Relaxed structures: Au2GaPb2

A uniaxial stress strained Au2GaPb2 along [100]. Positive strain is tensile. Indices refer to the conventional cell of the ordered crystal (Cmc21). The atoms and the rest of the lattice relaxed, so that the only stress is the imposed one.

Au2GaPb2 (Cmc21), relaxed in r2SCAN:
{"group": "Cmc2_1", "cell": {"a": 4.321, "b": 13.69, "c": 8.723}, "sites": [["Au", "4a", 0, 0.0383, 0.9816], ["Au", "4a", 0, 0.2412, 0.9085], ["Ga", "4a", 0, 0.3645, 0.4173], ["Pb", "4a", 0, 0.1382, 0.2886], ["Pb", "4a", 0, 0.4177, 0.0926]]}

Au2GaPb2 (Cmc21), -0.75% uniaxial strain along [100], relaxed in r2SCAN:
{"group": "Cmc2_1", "cell": {"a": 4.288, "b": 13.688, "c": 8.79}, "sites": [["Au", "4a", 0, 0.0386, 0.9833], ["Au", "4a", 0, 0.2421, 0.9063], ["Ga", "4a", 0, 0.3641, 0.4171], ["Pb", "4a", 0, 0.136, 0.2882], ["Pb", "4a", 0, 0.4167, 0.0936]]}

Au2GaPb2 (Cmc21), -0.75% uniaxial strain along [100], relaxed in PBEsol:
{"group": "Cmc2_1", "cell": {"a": 4.303, "b": 13.696, "c": 8.442}, "sites": [["Au", "4a", 0, 0.0351, 0.9733], ["Au", "4a", 0, 0.2393, 0.9107], ["Ga", "4a", 0, 0.364, 0.4276], ["Pb", "4a", 0, 0.1427, 0.2823], ["Pb", "4a", 0, 0.4169, 0.0948]]}

Au2GaPb2 (Cmc21), -1.5% uniaxial strain along [100], relaxed in r2SCAN:
{"group": "Cmc2_1", "cell": {"a": 4.255, "b": 13.693, "c": 8.848}, "sites": [["Au", "4a", 0, 0.0391, 0.9846], ["Au", "4a", 0, 0.2431, 0.9047], ["Ga", "4a", 0, 0.3636, 0.4168], ["Pb", "4a", 0, 0.134, 0.288], ["Pb", "4a", 0, 0.416, 0.0945]]}

Au2GaPb2 (Cmc21), -1.5% uniaxial strain along [100], relaxed in PBEsol:
{"group": "Cmc2_1", "cell": {"a": 4.271, "b": 13.736, "c": 8.471}, "sites": [["Au", "4a", 0, 0.0347, 0.9727], ["Au", "4a", 0, 0.2396, 0.9119], ["Ga", "4a", 0, 0.3641, 0.4272], ["Pb", "4a", 0, 0.1424, 0.2814], ["Pb", "4a", 0, 0.4164, 0.0954]]}

Au2GaPb2 (Cmc21), -2.25% uniaxial strain along [100], relaxed in r2SCAN:
{"group": "Cmc2_1", "cell": {"a": 4.223, "b": 13.7, "c": 8.912}, "sites": [["Au", "4a", 0, 0.0386, 0.9863], ["Au", "4a", 0, 0.2433, 0.9025], ["Ga", "4a", 0, 0.3638, 0.4173], ["Pb", "4a", 0, 0.1326, 0.2872], ["Pb", "4a", 0, 0.4142, 0.0953]]}

Au2GaPb2 (Cmc21), -2.25% uniaxial strain along [100], relaxed in PBEsol:
{"group": "Cmc2_1", "cell": {"a": 4.238, "b": 13.675, "c": 8.587}, "sites": [["Au", "4a", 0, 0.0347, 0.9782], ["Au", "4a", 0, 0.24, 0.9036], ["Ga", "4a", 0, 0.3641, 0.4286], ["Pb", "4a", 0, 0.139, 0.2813], ["Pb", "4a", 0, 0.413, 0.0969]]}

Au2GaPb2 (Cmc21), -2.25% uniaxial strain along [100], other dimensions held, relaxed in r2SCAN:
{"group": "Cmc2_1", "cell": {"a": 4.223, "b": 13.688, "c": 8.729}, "sites": [["Au", "4a", 0, 0.0369, 0.9833], ["Au", "4a", 0, 0.2419, 0.9042], ["Ga", "4a", 0, 0.3643, 0.4198], ["Pb", "4a", 0, 0.1357, 0.2854], ["Pb", "4a", 0, 0.4141, 0.0959]]}

Au2GaPb2 (Cmc21), -2.25% uniaxial strain along [100], other dimensions held, relaxed in PBEsol:
{"group": "Cmc2_1", "cell": {"a": 4.238, "b": 13.678, "c": 8.392}, "sites": [["Au", "4a", 0, 0.033, 0.9712], ["Au", "4a", 0, 0.2392, 0.9044], ["Ga", "4a", 0, 0.3635, 0.436], ["Pb", "4a", 0, 0.142, 0.2779], ["Pb", "4a", 0, 0.4137, 0.099]]}
